Computed properties of In5AlAs4P2 (Pmm2)

In5AlAs4P2 was derived from In5AlP6 (Pmm2; itself made from InP by substitution) by replacing 66.7% of the P by As in an ordered pattern.

We optimised the atoms and lattice with plane-wave r2SCAN in VASP, keeping the symmetry. For comparison we relaxed it with PBEsol (VASP) and the machine-learned potential PET-OMat-S.

Computing times, on virtual CPUs of a shared Intel Xeon server
Method | k-points | One run
r2SCAN (VASP) | 6×2×4 | not given
r2SCAN (GPAW) | 6×2×4 | 3 min on 8 CPUs
PBEsol (VASP) | 6×2×4 | not given
r2SCAN+D3(BJ) (GPAW) | 6×2×4 | 4.2 min on 8 CPUs
PBE0@PBE (GPAW) | 3×1×3 | 66 s on 2 CPUs
G0W0@PBE (VASP) | 3×1×2 | not given
PET-OMat-S | n/a | under 1 s on 1 CPU
One run is the wall time to compute the 12-atom cell from scratch, at fixed geometry with those k-points, plus any analysis of its bands, orbitals and charges, which differs between methods.

The formation energy's elemental references include orthorhombic P.

data_In5AlAs4P2
_symmetry_space_group_name_H-M 'Pmm2'
_symmetry_Int_Tables_number 25
_cell_length_a 4.21
_cell_length_b 12.684
_cell_length_c 5.954
_cell_angle_alpha 90
_cell_angle_beta 90
_cell_angle_gamma 90
loop_
_atom_site_label
_atom_site_fract_x
_atom_site_fract_y
_atom_site_fract_z
Al1 0.5 0.5 0.4932
P1 0 0.5 0.2829
As1 0.5 0.3444 0.7408
As2 0 0.169 0.2432
P2 0.5 0 0.7451
In1 0 0 0.9885
In2 0.5 0.1672 0.5046
In3 0 0.3442 0.0064

Band gap (eV): r2SCAN gives 0.68, PBEsol gives 0.19
Formation energy (eV/atom): r2SCAN gives −0.420, PBEsol gives −0.233, PET-OMat-S gives −0.270
Volume per atom (Å³): r2SCAN gives 26.50, PBEsol gives 26.26, PET-OMat-S gives 27.40
Bulk modulus (GPa): PBEsol gives 62, PET-OMat-S gives 54

In r2SCAN the gap is direct; the valence edge is mainly As p; the conduction edge is mainly In s and As s. The hybrid PBE0@PBE in the program GPAW disagrees on the band gap, giving 1.58 eV. The tight-binding model GFN1-xTB has no result, as it failed a test of convergence.

At 0 K, PBEsol finds no imaginary vibration at the zone centre. Its r2SCAN energy of mixing from In5AlP6 and In5AlAs6 in the Pmm2 structure is +5 meV/atom.